Ga3AlSbPAs2 (Pm)

Ga3AlSbPAs2 was derived from Ga3AlP2As2 (Pm; itself made from GaP by substitution) by replacing 50% of the P by Sb in an ordered pattern.

How was it computed?
The geometry is from PBEsol (VASP, 450 eV cutoff) under symmetry constraints. Single-point runs followed with G0W0@PBE (VASP). Values from the machine-learned potential PET-OMat-S follow a separate relaxation.

Computing times, on virtual CPUs of a shared server
Method | k-points | One run
PBEsol (VASP) | 5×6×3 | not given
r2SCAN (GPAW) | 5×6×3 | 3 min on 2 CPUs
HSE06@PBE (GPAW) | 3×4×2 | 67 s on 2 CPUs
G0W0@PBE (VASP) | 2×3×2 | not given
PET-OMat-S | n/a | under 1 s on 1 CPU
One run is the wall time to compute the 8-atom cell from scratch, at fixed geometry with those k-points, plus any analysis of its bands, orbitals and charges, which differs between methods.

The G0W0@PBE gap is rough, as its k-mesh is coarse. The formation energy's elemental references include orthorhombic P.

What does the calculation predict?
Band gap (eV): PBEsol gives 0.39, G0W0@PBE gives 1.08
Formation energy (eV/atom): PBEsol gives −0.286, PET-OMat-S gives −0.316
Volume per atom (Å³): PBEsol gives 23.41, PET-OMat-S gives 24.39
Bulk modulus (GPa): PBEsol gives 68, PET-OMat-S gives 60

In PBEsol the gap is nearly direct; the valence edge is mainly Sb p and Ga p.

What is known of its stability?
At 0 K, PBEsol finds no imaginary vibration at the zone centre. Its PBEsol energy of mixing from Ga3AlP2As2 and Ga3AlSb2As2 in the Pm structure is +13 meV/atom.

Where are the atoms?
data_Ga3AlSbPAs2
_symmetry_space_group_name_H-M 'Pm'
_symmetry_Int_Tables_number 6
_cell_length_a 5.708
_cell_length_b 4.049
_cell_length_c 8.105
_cell_angle_alpha 90
_cell_angle_beta 90.06
_cell_angle_gamma 90
loop_
_atom_site_label
_atom_site_fract_x
_atom_site_fract_y
_atom_site_fract_z
Al1 0.0043 0 0.9933
Sb1 0.2493 0.5 0.503
P1 0.75 0 0.758
Ga1 0.5049 0.5 0.237
Ga2 0.9683 0 0.5082
Ga3 0.5212 0.5 0.7619
As1 0.2507 0.5 0.9953
As2 0.7512 0 0.2434